Tetragonal Cs2Sn2IBr4Cl from first principles

Cs2Sn2IBr4Cl was built from CsPbI3 (Pm-3m) by replacing Pb by Sn, then replacing 66.7% of the I by Br in an ordered pattern, then making a 1 + 1 superlattice of I and Cl (001) planes.

r2SCAN: meta-GGA DFT (VASP), gave the structure
PBEsol: plane-wave DFT (GPAW), relaxed for itself
PET-OMat-S: machine-learned potential, relaxed for itself

Computing times, on virtual CPUs of a shared server
Method | k-points | One run
r2SCAN (VASP) | 4×4×2 | not given
r2SCAN (GPAW) | 4×4×2 | 4.7 min on 2 CPUs
PBEsol (GPAW) | 4×4×2 | 2.1 min on 2 CPUs
MS2 (VASP) | 4×4×2 | not given
PET-OMat-S | n/a | under 1 s on 1 CPU
One run is the wall time to compute the 10-atom cell from scratch, at fixed geometry with those k-points, plus any analysis of its bands, orbitals and charges, which differs between methods.

A machine-learned potential finds that this structure, once disturbed, distorts and gains at least 8 meV per atom. Spin-orbit coupling is left out of the properties listed below, though the crystal holds I. The formation energy's elemental references include the Br2 molecule and the I2 molecule.

The crystal is tetragonal (P4/mmm). Its primitive cell in fractional coordinates:
a, b, c = 5.85, 5.85, 11.835 Å; α, β, γ = 90°, 90°, 90°
Br 0 0.5 0.0214
Br 0 0.5 0.4786
Br 0.5 0 0.0214
Br 0.5 0 0.4786
Cl 0 0 0.25
I 0 0 0.75
Cs 0.5 0.5 0.25
Cs 0.5 0.5 0.75
Sn 0 0 0.0189
Sn 0 0 0.4811

Sn has 4 Br at 2.93, 1 Cl at 2.74 and 1 I at 3.18 Å.

Property | r2SCAN | PBEsol | PET-OMat-S
Band gap (eV) | 0.73 | 0.26 | n/a
Formation energy (eV/atom) | −1.438 | −1.337 | −1.362
Volume per atom (Å³) | 40.51 | 39.14 | 41.73
Harmonic-mean electron mass (m_e) | 0.139 | n/a | n/a
Harmonic-mean hole mass (m_e) | 0.07 | n/a | n/a

In r2SCAN the gap is direct in this ordered cell; the valence edge is mainly Sn s and Br p; the conduction edge is mainly Sn p.

At 0 K, PBEsol finds it unstable, with imaginary vibration at the zone centre (down to 46i cm⁻¹).